Relaxed structures from a DFT study of interstitial Si in Y3Al5O12 (Ia-3d)

They can include metastable forms and reference structures, such as a clean host or a free molecule. Learned potentials proposed many of the starting structures, and made any amorphous part.

A periodic cell (Al20O48SiY12, charge +2), relaxed in r2SCAN:
81
Lattice="6.0052 6.0052 -6.0052 6.0052 6.0052 6.0052 6.0052 -6.0052 -6.0052" pbc="T T T"
O 11.318 -0.008 -10.127
Si 10.737 1.451 -9.566
Al 10.363 -0.854 -8.662
O 13.36 2.527 -8.608
O 9.595 0.883 -8.441
Al 11.997 3.013 -7.562
O 9.706 -2.269 -7.438
O 8.439 3.381 -7.205
O 7.805 -0.32 -6.619
O 11.415 1.792 -6.413
O 12.582 4.232 -6.392
O 6.532 -4.212 -6.199
Al 9.062 -1.408 -6.035
Al 9.011 4.538 -5.974
Y 14.954 4.471 -6.044
Al 11.984 6.001 -6.004
Y 9.028 1.528 -5.929
O 6.656 1.81 -5.647
O 10.264 -0.319 -5.391
O 7.763 5.657 -5.37
O 13.751 6.39 -5.415
O 8.556 -2.589 -4.855
O 14.337 2.544 -4.827
O 9.631 3.407 -4.779
Y 6.349 -2.645 -4.488
Al 6.037 3.015 -4.518
Y 11.988 3.016 -4.512
O 6.424 -0.449 -4.216
O 12.375 0.651 -4.22
O 11.631 5.412 -4.215
O 15.121 4.647 -3.757
O 8.672 1.264 -3.599
O 9.377 7.234 -3.626
O 4.793 2.505 -3.359
O 7.254 3.6 -3.373
O 13.296 8.44 -3.342
Al 14.881 2.945 -3.084
Y 10.53 0.021 -2.998
Y 4.532 0.111 -3.016
Al 7.552 0.075 -2.97
Al 9.038 3.037 -3
Y 7.485 6.034 -2.985
Al 10.496 6.02 -3.007
Y 13.469 6.005 -3.045
Al 9.099 9.026 -2.981
O 4.724 -2.204 -2.611
O 10.774 2.395 -2.602
O 13.166 3.535 -2.577
O 8.669 -1.173 -2.428
O 9.359 4.82 -2.386
O 2.642 1.27 -2.334
O 6.389 0.639 -1.774
O 11.641 6.634 -1.807
O 5.794 5.279 -1.686
Y 6.151 2.956 -1.451
Y 11.99 8.983 -1.494
Al 11.953 2.968 -1.433
O 8.466 2.662 -1.156
O 9.659 8.642 -1.218
O 4.192 -0.315 -0.581
O 10.215 0.342 -0.598
O 7.834 6.363 -0.62
O 11.391 4.257 -0.339
Al 8.987 1.446 -0.017
Y 2.991 1.499 0.027
Y 9.041 4.565 -0.023
Al 6.057 6.014 0.03
Al 12.023 6.081 -0.03
Al 9.03 7.508 -0.034
Al 11.983 11.924 -0.025
O 11.418 10.152 0.283
O 5.373 1.829 0.376
O 6.699 4.209 0.432
O 10.26 6.42 0.606
O 9.638 2.381 1.406
Al 6.031 3.012 1.523
O 8.63 4.919 2.335
O 4.834 3.624 2.653
Al 7.497 6.101 3.001
Al 8.887 3.313 3.056
O 6.413 5.443 4.215

A periodic cell (Al20O48SiY12, charge +4), relaxed in r2SCAN:
81
Lattice="6.0052 6.0052 -6.0052 6.0052 6.0052 6.0052 6.0052 -6.0052 -6.0052" pbc="T T T"
O 11.659 0.605 -10.354
Al 10.522 -0.116 -9.268
O 9.714 1.328 -8.468
O 12.887 2.204 -8.494
O 10.945 3.45 -8.471
O 11.615 -0.048 -7.871
Si 11.301 1.789 -7.897
Al 12.654 3.933 -7.909
O 8.437 3.298 -7.239
O 7.797 -0.362 -6.618
O 6.611 -4.234 -6.459
O 11.277 1.788 -6.287
O 12.7 4.283 -6.248
Al 9.01 -1.522 -6.012
Al 9.041 4.478 -6.043
Y 8.896 1.494 -5.854
Y 15.051 4.49 -5.922
Al 12.003 6.014 -5.912
O 6.602 1.755 -5.571
O 7.805 5.611 -5.454
O 10.208 -0.382 -5.373
O 13.825 6.404 -5.34
O 8.392 -2.685 -4.778
O 14.422 2.603 -4.784
O 9.566 3.383 -4.763
Y 5.98 -3.045 -4.704
Al 5.99 3 -4.485
Y 12.011 3.024 -4.529
O 6.307 -0.7 -4.21
O 12.364 0.591 -4.184
O 11.639 5.399 -4.171
O 8.65 1.208 -3.589
O 15.338 4.751 -3.622
O 9.349 7.204 -3.598
O 13.243 8.391 -3.37
O 4.792 2.374 -3.346
O 7.166 3.635 -3.315
Y 4.438 0.112 -3.084
Al 7.462 0.069 -3.129
Y 7.572 5.908 -3.106
Y 10.54 0.018 -2.987
Al 9.038 3.02 -2.98
Al 14.981 2.975 -2.993
Al 10.507 6.006 -2.972
Y 13.466 5.98 -2.997
O 10.792 2.376 -2.668
O 13.229 3.625 -2.663
O 8.268 -1.404 -2.44
O 2.611 1.221 -2.383
O 9.383 4.785 -2.379
O 6.365 0.465 -1.812
O 11.642 6.65 -1.787
Al 12.011 3 -1.572
Y 6.042 2.834 -1.48
Y 12.021 8.995 -1.472
O 9.53 8.658 -1.269
O 8.396 2.608 -1.227
O 3.656 3.389 -1.231
O 10.196 0.327 -0.664
O 4.251 -0.388 -0.629
O 7.75 6.349 -0.571
O 11.403 4.212 -0.434
Y 3.005 1.47 -0.051
Al 9.023 1.498 -0.008
Y 9.003 4.517 -0.046
Al 11.974 5.993 -0.042
Al 8.973 7.499 -0.029
Al 6.021 5.966 0.113
O 6.556 4.194 0.292
O 5.404 1.755 0.399
O 11.394 10.212 0.392
O 10.217 6.378 0.565
O 9.636 2.661 1.216
Al 6.019 2.998 1.495
O 8.67 4.799 2.41
O 4.813 3.639 2.633
Al 3.16 2.953 2.917
Al 8.93 3.061 2.955
Al 7.508 5.999 3.019
O 6.382 5.344 4.2
Al 6.033 5.976 5.922

A periodic cell (Al20O48SiY12), relaxed in r2SCAN:
81
Lattice="6.0052 6.0052 -6.0052 6.0052 6.0052 6.0052 6.0052 -6.0052 -6.0052" pbc="T T T"
Al 11.918 0.004 -11.908
O 11.613 0.628 -10.201
Al 10.446 -0.003 -9.062
O 13.241 2.472 -8.716
O 9.349 1.233 -8.414
Al 12.062 3.086 -7.571
O 8.402 3.731 -7.309
O 7.757 -0.34 -6.676
O 11.207 1.928 -6.602
O 12.651 4.24 -6.378
O 6.581 -4.237 -6.348
Al 11.788 0.217 -6.329
Al 8.946 -1.497 -6.081
Y 8.968 1.524 -5.998
Y 14.989 4.485 -5.992
Al 9.086 4.571 -5.894
O 10.158 -0.35 -5.585
O 6.659 1.833 -5.649
O 7.802 5.656 -5.376
O 13.781 6.4 -5.377
O 8.408 -2.596 -4.822
O 9.599 3.357 -4.773
O 14.359 2.651 -4.74
O 12.037 0.867 -4.612
Y 6.034 -2.959 -4.532
Al 5.984 2.974 -4.465
Y 11.962 3.088 -4.526
O 6.434 -0.556 -4.252
O 11.639 5.435 -4.206
O 8.689 1.211 -3.621
O 15.307 4.799 -3.597
O 9.378 7.239 -3.615
O 7.213 3.58 -3.361
O 4.761 2.37 -3.332
O 13.243 8.459 -3.302
Al 3.119 -3.067 -3.072
Y 4.55 0.036 -3.062
Al 8.988 -2.981 -3
Al 7.557 0.01 -3.007
Y 10.628 -0.006 -2.984
Al 9.001 2.981 -2.981
Al 14.969 2.99 -2.991
Y 7.498 6.007 -3.049
Al 10.495 6.029 -3
Y 13.477 6.038 -3.012
O 4.862 -2.368 -2.693
O 10.781 2.398 -2.611
O 13.206 3.563 -2.627
O 8.683 -1.196 -2.396
O 9.381 4.792 -2.422
O 2.674 0.963 -2.161
O 5.555 5.327 -1.88
O 6.409 0.622 -1.796
O 11.63 6.638 -1.806
Y 5.997 3.027 -1.497
Al 12.007 2.965 -1.495
Y 11.814 8.956 -1.429
O 8.352 2.658 -1.206
O 3.563 3.344 -1.246
O 9.531 8.604 -1.166
O 7.609 6.531 -0.907
O 10.176 0.366 -0.585
O 4.301 -0.342 -0.493
O 11.438 4.234 -0.397
Al 6.043 0.049 0.004
Y 3.027 1.526 0.036
Al 8.976 1.504 -0.026
Y 9.119 4.536 -0.037
Al 12.029 6.02 -0.03
Al 8.849 7.403 0.093
O 5.481 1.899 0.382
O 6.679 4.423 0.522
O 10.303 6.434 0.516
O 11.291 10.19 0.508
O 9.659 2.586 1.162
Al 6.045 3.083 1.57
Si 7.363 5.836 1.634
O 8.911 4.636 2.368
O 4.759 3.607 2.646
Al 7.78 5.341 3.768
O 6.203 5.258 4.501

A periodic cell (Al20O48SiY12, charge +1, atomic moments summing to 0.6 μB), relaxed in r2SCAN:
81
Lattice="6.0052 6.0052 -6.0052 6.0052 6.0052 6.0052 6.0052 -6.0052 -6.0052" pbc="T T T"
O 11.611 0.613 -10.213
Al 9.091 2.928 -9.072
Al 10.457 -0.006 -9.047
O 13.221 2.456 -8.708
O 9.358 1.234 -8.407
Al 12.033 3.076 -7.567
O 8.401 3.708 -7.258
O 7.768 -0.339 -6.677
O 11.261 1.897 -6.533
O 6.578 -4.244 -6.356
O 12.632 4.24 -6.387
Al 11.813 0.168 -6.258
Al 8.954 -1.489 -6.068
Y 8.959 1.527 -6.014
Y 14.98 4.49 -5.999
Al 9.112 4.558 -5.856
Al 17.911 6.013 -5.945
O 6.655 1.828 -5.659
O 10.161 -0.341 -5.538
O 7.793 5.658 -5.464
O 13.774 6.402 -5.384
O 8.398 -2.593 -4.816
O 14.369 2.657 -4.754
O 9.617 3.337 -4.759
Y 6.029 -2.973 -4.541
O 12.106 0.782 -4.485
Al 5.991 2.993 -4.496
Y 11.98 3.061 -4.517
O 6.419 -0.574 -4.258
O 11.631 5.425 -4.219
O 8.65 1.215 -3.616
O 15.323 4.798 -3.602
O 9.368 7.234 -3.627
O 4.767 2.384 -3.356
O 7.211 3.605 -3.382
O 13.232 8.447 -3.294
Y 4.546 0.056 -3.102
Al 8.978 -2.984 -3.002
Al 7.527 0.004 -3.011
Y 10.538 0.015 -2.989
Al 8.991 2.981 -2.992
Al 14.976 3.007 -2.997
Y 7.49 6.025 -3.043
Al 10.496 6.029 -3.013
Y 13.477 6.021 -3.017
O 4.822 -2.368 -2.697
O 10.767 2.393 -2.609
O 13.213 3.561 -2.631
O 8.65 -1.201 -2.396
O 9.376 4.793 -2.435
O 2.675 0.998 -2.164
O 6.375 0.622 -1.811
O 5.566 5.333 -1.848
O 11.629 6.63 -1.815
Y 5.985 3.022 -1.524
Al 12.011 2.955 -1.506
Y 11.815 8.945 -1.451
O 8.338 2.669 -1.213
O 3.576 3.359 -1.243
O 9.533 8.603 -1.179
O 7.648 6.485 -0.877
O 10.165 0.377 -0.597
O 4.284 -0.342 -0.511
O 11.439 4.226 -0.41
Y 9.151 4.548 -0.122
Al 6.034 0.039 -0.004
Y 3.04 1.549 0.047
Al 8.963 1.515 -0.023
Al 12.043 6.017 -0.042
Al 8.886 7.418 0.076
O 5.479 1.904 0.365
O 11.318 10.207 0.446
O 10.321 6.422 0.513
O 6.714 4.457 0.62
O 9.625 2.636 1.157
Al 6.038 3.063 1.567
Si 7.518 5.855 1.64
O 8.771 4.662 2.46
O 4.755 3.613 2.635
Al 7.87 5.373 3.937
O 6.2 5.29 4.371

A periodic cell (Al20O48SiY12, charge +3, atomic moments summing to 0.7 μB), relaxed in r2SCAN:
81
Lattice="6.0052 6.0052 -6.0052 6.0052 6.0052 6.0052 6.0052 -6.0052 -6.0052" pbc="T T T"
O 11.381 0.246 -10.078
Si 10.615 1.673 -9.621
Al 10.392 -0.726 -8.659
O 13.268 2.418 -8.674
O 10.706 3.27 -8.695
O 9.607 0.963 -8.462
O 9.733 -2.224 -7.464
Al 12.062 2.95 -7.49
O 8.398 3.369 -7.178
O 7.81 -0.33 -6.591
O 11.446 1.761 -6.37
O 12.578 4.226 -6.418
O 6.581 -4.192 -6.253
Al 9.098 -1.405 -6.043
Al 9.003 4.524 -5.972
Y 14.974 4.482 -6.029
Y 9.016 1.521 -5.904
O 6.635 1.809 -5.63
O 10.283 -0.319 -5.378
O 7.781 5.667 -5.365
O 13.736 6.376 -5.431
O 8.613 -2.611 -4.871
O 14.345 2.578 -4.813
O 9.632 3.4 -4.776
Y 6.452 -2.622 -4.586
Al 6.036 3.023 -4.503
Y 11.991 3.01 -4.491
O 6.39 -0.475 -4.194
O 12.402 0.633 -4.191
O 11.625 5.413 -4.233
O 15.195 4.698 -3.763
O 8.672 1.246 -3.593
O 9.384 7.226 -3.615
O 4.794 2.469 -3.363
O 7.255 3.61 -3.374
O 13.236 8.42 -3.32
Al 14.906 2.999 -3.074
Y 13.465 5.997 -3.054
Y 10.535 -0.003 -2.999
Al 7.544 0.061 -2.967
Y 4.533 0.212 -3.048
Al 9.041 3.027 -2.997
Y 7.523 5.989 -2.987
Al 10.506 6.012 -3.003
Al 9.094 8.995 -2.982
O 10.785 2.387 -2.611
O 13.176 3.595 -2.592
O 8.628 -1.222 -2.443
O 9.384 4.804 -2.378
O 2.642 1.311 -2.329
O 6.383 0.646 -1.78
O 11.645 6.63 -1.803
O 5.818 5.301 -1.682
Y 6.142 2.981 -1.454
Al 11.964 2.986 -1.462
Y 11.958 8.995 -1.459
O 8.446 2.667 -1.188
O 9.62 8.641 -1.213
O 4.198 -0.377 -0.66
O 10.216 0.356 -0.599
O 7.845 6.354 -0.599
O 11.393 4.258 -0.35
Al 8.946 1.437 -0.07
Al 5.972 -0.01 -0.018
Y 3.015 1.474 0.01
Y 9.05 4.546 -0.016
Al 12.013 6.087 -0.036
Al 9.019 7.51 -0.008
Al 11.994 11.97 -0.012
Al 6.082 6.002 0.06
O 5.35 1.819 0.358
O 11.409 10.207 0.35
O 6.704 4.195 0.456
O 10.254 6.418 0.612
O 9.519 2.42 1.339
Al 5.994 2.997 1.524
O 8.695 4.913 2.418
O 4.821 3.618 2.673
Al 7.515 6.102 3.041
Al 8.766 3.282 3.09
O 6.417 5.433 4.238

A periodic cell (Al20O48SiY12, charge +4), relaxed in r2SCAN:
81
Lattice="6.0052 6.0052 -6.0052 6.0052 6.0052 6.0052 6.0052 -6.0052 -6.0052" pbc="T T T"
O 11.677 0.584 -10.168
Al 10.503 -0.003 -8.944
O 13.193 2.397 -8.623
O 9.333 1.192 -8.348
Al 11.982 2.989 -7.475
O 8.281 3.378 -7.19
O 7.655 -0.706 -6.629
O 6.655 -3.823 -6.518
O 11.376 1.773 -6.368
O 12.611 4.203 -6.365
Al 9.063 -1.59 -5.997
Y 8.974 1.501 -6.036
Y 14.941 4.439 -6.031
Al 9 4.468 -5.991
Al 11.981 5.98 -6.027
Al 5.876 0.025 -5.863
O 6.626 1.685 -5.63
Al 6.038 5.669 -5.639
O 10.191 -0.375 -5.522
O 13.817 6.34 -5.451
O 7.786 5.638 -5.402
O 8.437 -2.659 -4.755
O 14.377 2.646 -4.82
O 9.605 3.311 -4.78
Al 6.001 2.887 -4.498
Y 11.982 3.01 -4.498
Y 5.911 -2.964 -4.386
O 12.336 0.579 -4.277
O 11.623 5.394 -4.258
O 6.335 -0.634 -4.153
O 15.439 4.81 -3.677
O 8.626 1.152 -3.635
O 9.388 7.186 -3.581
Y 10.389 -0.24 -3.377
O 4.778 2.366 -3.374
O 7.198 3.584 -3.416
O 13.2 8.357 -3.381
Y 13.538 6.057 -3.186
Al 8.928 2.971 -3.017
Al 10.51 5.939 -3.013
Al 8.969 8.945 -2.978
Al 14.955 9.032 -2.952
Y 4.46 -0.009 -2.942
Al 7.474 -0.019 -2.948
Y 7.547 6.005 -2.906
O 13.259 3.723 -2.778
O 4.732 -2.411 -2.571
O 10.825 2.187 -2.574
O 2.604 1.264 -2.412
O 9.39 4.712 -2.415
O 8.647 -1.224 -2.347
O 6.345 0.605 -1.763
O 5.647 5.374 -1.781
O 11.665 6.499 -1.774
Y 5.993 2.994 -1.514
Y 11.928 8.749 -1.534
Si 11.53 1.413 -1.382
O 8.404 2.61 -1.225
O 3.585 3.332 -1.24
Al 12.665 3.89 -1.194
O 9.601 8.588 -1.229
O 4.192 -0.402 -0.597
O 7.789 6.361 -0.624
O 10.404 0.64 -0.451
O 11.277 4.295 -0.255
Al 6.023 6.012 -0.057
Y 3.101 1.472 0.043
Y 8.972 4.516 0.018
Al 8.969 7.499 0.004
Al 8.921 1.573 0.077
O 11.38 10.077 0.304
O 5.389 1.774 0.365
O 6.59 4.21 0.362
O 10.159 6.409 0.682
O 9.564 2.655 1.285
Al 6.014 2.985 1.48
O 8.554 4.787 2.464
O 4.808 3.584 2.641
Al 7.512 6.1 2.916
Al 9.041 9.013 2.945
O 6.235 5.948 4.258

A periodic cell (Al20O48SiY12, charge +3, atomic moments summing to 0.7 μB), relaxed in r2SCAN:
81
Lattice="6.0052 6.0052 -6.0052 6.0052 6.0052 6.0052 6.0052 -6.0052 -6.0052" pbc="T T T"
Al 11.982 -0.006 -11.971
O 11.647 0.617 -10.248
Al 10.527 -0.001 -9.018
Al 9.063 2.941 -9.015
Al 14.958 2.985 -8.995
O 13.206 2.375 -8.662
O 9.421 1.217 -8.391
Al 12.015 3.019 -7.535
O 8.378 3.387 -7.273
O 7.784 -0.377 -6.637
O 11.428 1.821 -6.358
O 12.626 4.242 -6.42
Al 11.989 0.072 -6.123
Al 8.975 4.535 -6.06
Al 9.015 -1.474 -6
Al 6.004 0.041 -5.974
Y 8.978 1.523 -6.024
Y 14.996 4.501 -6.018
O 6.627 1.796 -5.647
O 7.781 5.713 -5.468
O 10.261 -0.325 -5.389
O 13.806 6.378 -5.428
O 8.374 -2.635 -4.814
O 14.417 2.669 -4.766
O 9.577 3.396 -4.825
Y 11.936 3.143 -4.591
Y 6.016 -2.982 -4.506
Al 6.047 3.039 -4.54
O 6.343 -0.606 -4.225
O 11.688 5.398 -4.202
O 12.571 0.623 -4.092
O 8.588 1.219 -3.627
O 15.359 4.811 -3.593
O 9.389 7.208 -3.613
O 4.856 2.456 -3.392
O 7.238 3.662 -3.399
O 13.237 8.327 -3.388
Al 8.965 3.006 -3.053
Y 4.461 0.008 -3.002
Al 7.443 0.014 -3.013
Y 10.343 -0.031 -3.019
Al 3.136 3.05 -3.019
Y 7.539 6.004 -3.04
Al 10.526 6.011 -3.009
Y 13.538 6.078 -3.021
O 4.793 -2.391 -2.662
O 10.778 2.331 -2.693
O 13.163 3.255 -2.634
O 8.575 -1.21 -2.409
O 9.442 4.757 -2.406
O 2.811 1.308 -2.293
Al 13.111 1.307 -2.334
O 6.34 0.647 -1.803
O 5.665 5.396 -1.804
O 11.647 6.611 -1.786
Y 6.027 3.012 -1.533
Al 11.786 3.157 -1.513
Y 11.954 8.911 -1.511
O 8.399 2.655 -1.231
O 3.677 3.439 -1.205
O 9.574 8.637 -1.213
O 4.25 -0.376 -0.58
O 10.237 0.353 -0.647
O 12.55 1.78 -0.605
O 7.783 6.373 -0.606
O 11.361 4.284 -0.328
Y 9.072 4.529 -0.067
Al 6.033 0.014 -0.039
Al 9.01 1.501 -0.025
Al 8.983 7.523 0.028
Y 3.151 1.533 0.062
O 11.453 10.234 0.288
O 5.438 1.819 0.355
O 6.666 4.351 0.597
O 10.212 6.407 0.62
O 9.636 2.629 1.186
Al 5.957 2.961 1.558
O 8.646 4.759 2.343
Si 7.06 5.082 2.405
O 4.697 3.56 2.645
O 6.525 5.601 4.048

A periodic cell (Al20O48SiY12, charge +2), relaxed in r2SCAN:
81
Lattice="6.0052 6.0052 -6.0052 6.0052 6.0052 6.0052 6.0052 -6.0052 -6.0052" pbc="T T T"
O 11.715 0.597 -10.225
Al 10.528 0.01 -9.041
O 13.191 2.483 -8.638
O 9.415 1.251 -8.441
Al 11.954 3.069 -7.497
O 8.416 3.389 -7.253
Si 8.808 4.977 -7.029
O 7.807 -0.348 -6.639
O 6.661 -4.226 -6.356
O 11.44 1.774 -6.422
O 12.592 4.225 -6.337
Y 9.037 1.512 -6.061
Al 9.019 -1.464 -6.023
Al 6.038 0.024 -6.028
Al 11.991 -0.006 -5.983
Y 14.999 4.517 -6.042
O 10.08 5.328 -5.935
Al 12.031 5.976 -5.924
O 6.657 1.809 -5.67
O 7.786 5.473 -5.598
O 10.22 -0.339 -5.398
O 13.805 6.399 -5.44
O 8.391 -2.597 -4.821
O 14.437 2.685 -4.843
Al 6.069 3.05 -4.571
O 9.734 3.053 -4.644
Al 8.958 4.578 -4.563
Y 5.997 -2.955 -4.522
Y 12.075 2.939 -4.488
O 6.364 -0.612 -4.25
O 12.394 0.605 -4.231
O 11.74 5.458 -4.143
O 9.337 7.273 -3.68
O 7.417 3.707 -3.589
O 15.4 4.827 -3.643
O 8.568 1.114 -3.498
O 4.883 2.483 -3.405
O 13.234 8.417 -3.403
Y 4.453 0.101 -3.183
Al 15.043 3.088 -3.055
Al 9.002 -2.952 -3.033
Y 10.513 -0.046 -3.038
Y 13.55 6.006 -2.981
Al 10.581 6.172 -3.039
Al 7.425 -0.083 -2.943
Al 9.083 2.727 -2.904
O 9.379 4.88 -2.785
Y 7.434 6.264 -2.789
O 4.739 -2.323 -2.634
O 2.643 1.384 -2.561
O 13.245 3.651 -2.637
O 10.84 2.322 -2.536
O 8.62 -1.244 -2.375
O 6.208 0.504 -1.759
O 5.632 5.391 -1.797
O 11.649 6.675 -1.774
Y 6.003 2.999 -1.519
Al 12.069 3.008 -1.491
Y 11.967 9.001 -1.533
O 9.61 8.62 -1.276
O 8.392 2.671 -1.223
O 3.644 3.41 -1.226
O 10.223 0.377 -0.618
O 7.818 6.376 -0.599
O 11.394 4.241 -0.414
Al 11.957 0.004 -0.033
Al 9.019 1.503 -0.019
Y 3.001 1.603 -0.035
Y 9.012 4.514 0.028
Al 9.028 7.543 -0.019
O 5.371 1.769 0.339
O 6.587 4.21 0.321
O 11.386 10.231 0.319
O 10.243 6.406 0.553
O 9.658 2.625 1.173
Al 6.008 3.002 1.466
O 8.602 4.792 2.196
O 4.782 3.603 2.589
Al 9.015 2.981 2.893
Al 7.561 6.037 3
O 6.362 5.394 4.178

A periodic cell (Al20O48SiY12, charge +1, atomic moments summing to 0.6 μB), relaxed in r2SCAN:
81
Lattice="6.0052 6.0052 -6.0052 6.0052 6.0052 6.0052 6.0052 -6.0052 -6.0052" pbc="T T T"
O 11.605 0.649 -10.174
Al 8.961 -3.005 -8.962
Al 10.452 -0.019 -9.012
Al 9.041 2.977 -9.005
O 13.272 2.387 -8.629
O 9.334 1.197 -8.388
Al 12.059 2.987 -7.457
O 8.455 3.386 -7.189
O 7.769 -0.345 -6.597
O 11.306 1.779 -6.367
O 6.629 -4.233 -6.327
O 12.551 4.27 -6.345
Al 8.972 -1.514 -5.997
Al 11.848 -0.112 -5.975
Y 9.047 1.518 -6.011
Al 9.019 4.528 -5.96
Y 15.016 4.515 -6.014
Al 5.981 -5.94 -5.942
Al 6.093 -0.254 -5.902
O 6.212 1.83 -5.763
O 10.144 -0.365 -5.391
O 13.772 6.375 -5.384
O 7.797 5.649 -5.347
O 8.409 -2.637 -4.778
O 9.582 3.381 -4.754
O 14.233 2.589 -4.678
Al 5.933 3.065 -4.497
Y 11.908 3.06 -4.474
Y 6.011 -3.044 -4.449
O 6.457 -0.681 -4.168
O 12.32 0.592 -4.224
O 11.611 5.408 -4.185
O 8.588 1.227 -3.639
O 15.308 4.782 -3.622
O 9.387 7.251 -3.56
O 4.722 2.422 -3.396
O 7.184 3.575 -3.379
O 13.212 8.361 -3.362
Y 4.505 -0.034 -2.981
Al 7.509 0.004 -2.96
Y 10.474 0.043 -2.985
Al 8.952 2.991 -2.979
Y 7.455 6.002 -3.003
Al 10.429 5.952 -3.024
Y 13.466 6.005 -2.992
O 4.806 -2.428 -2.607
O 10.754 2.387 -2.61
O 13.175 3.617 -2.594
O 8.64 -1.198 -2.371
O 2.635 1.219 -2.378
O 9.295 4.778 -2.38
O 6.349 0.619 -1.792
O 5.554 5.349 -1.803
O 11.44 6.516 -1.684
Y 12.227 9.385 -1.61
Al 11.998 2.932 -1.483
Y 5.97 2.972 -1.509
O 10.109 9.002 -1.356
O 8.374 2.617 -1.204
O 3.569 3.376 -1.206
O 4.198 -0.359 -0.591
O 10.202 0.393 -0.581
O 7.552 6.217 -0.509
Al 10.427 7.474 -0.49
O 11.426 4.111 -0.336
Si 8.173 7.693 -0.108
Al 5.983 0.009 0.001
Y 2.997 1.502 0.016
Al 8.975 1.504 0.022
Y 8.965 4.481 0.041
O 6.568 4.153 0.341
O 5.369 1.753 0.366
O 11.441 10.351 0.441
O 10.359 6.133 0.714
O 9.586 2.633 1.236
Al 6.007 2.951 1.475
O 8.581 4.774 2.447
O 4.853 3.748 2.5
Al 3.1 3.07 2.967
Al 7.498 6.068 2.974
O 6.382 5.55 4.243

A periodic cell (Al20O48SiY12), relaxed in r2SCAN:
81
Lattice="6.0052 6.0052 -6.0052 6.0052 6.0052 6.0052 6.0052 -6.0052 -6.0052" pbc="T T T"
O 11.524 0.707 -10.209
Al 10.522 0.002 -8.981
O 13.237 2.426 -8.67
O 9.368 1.191 -8.39
Al 12.023 2.985 -7.517
O 7.992 3.147 -7.471
O 7.808 -0.375 -6.611
O 6.552 -4.037 -6.369
O 11.464 1.749 -6.42
O 12.726 4.161 -6.399
Al 7.549 4.528 -6.441
Y 9.017 1.595 -6.052
Al 9.046 -1.47 -6.016
Al 6.016 -0.056 -5.984
Y 15.013 4.483 -6.01
Al 12.119 5.979 -6.014
O 5.776 4.165 -5.776
O 6.594 1.676 -5.644
O 10.254 -0.328 -5.428
O 7.544 6.059 -5.392
O 13.851 6.329 -5.428
Si 9.5 4.685 -5.249
O 8.456 -2.601 -4.794
O 14.492 2.607 -4.759
O 9.995 3.156 -4.683
Y 6.01 -2.958 -4.48
Al 6.106 2.929 -4.527
Y 12.186 2.9 -4.495
O 6.397 -0.641 -4.181
O 12.431 0.582 -4.225
O 11.815 5.304 -4.247
O 8.683 1.196 -3.604
O 15.455 4.768 -3.647
O 9.466 7.337 -3.485
O 13.16 8.232 -3.545
O 4.867 2.42 -3.391
O 7.336 3.562 -3.421
Al 10.444 5.855 -3.204
Y 7.587 6.003 -3.095
Al 14.93 8.945 -3.064
Al 8.993 -2.96 -3.006
Al 7.548 -0.009 -3.004
Y 10.556 -0.001 -3.038
Al 3.095 3.002 -2.985
Y 13.541 5.939 -2.996
Y 4.542 -0.082 -2.949
Al 9.097 2.936 -2.917
O 4.74 -2.434 -2.595
O 10.865 2.327 -2.552
O 13.299 3.6 -2.615
O 8.69 -1.206 -2.39
O 2.738 1.211 -2.379
O 9.426 4.703 -2.26
O 11.602 6.434 -1.854
O 6.417 0.581 -1.79
O 5.704 5.373 -1.844
Y 11.821 8.599 -1.666
Y 6.062 3.003 -1.539
Al 12.014 3.125 -1.509
O 8.396 2.585 -1.205
O 3.669 3.397 -1.214
O 9.6 8.654 -1.177
O 10.214 0.35 -0.619
O 7.82 6.378 -0.609
O 4.367 -0.476 -0.533
O 11.387 4.255 -0.324
Al 6.032 5.999 -0.057
Al 11.882 0.34 0.033
Al 9.006 1.495 0.013
Y 9.021 4.508 -0.015
Al 9.033 7.478 0.015
Y 3.087 1.529 0.06
O 5.413 1.772 0.317
O 6.617 4.222 0.329
O 10.237 6.364 0.643
O 9.598 2.635 1.207
Al 5.991 3.011 1.434
O 8.635 4.766 2.411
O 4.833 3.671 2.612
Al 7.588 6.054 2.971
O 6.557 5.511 4.3
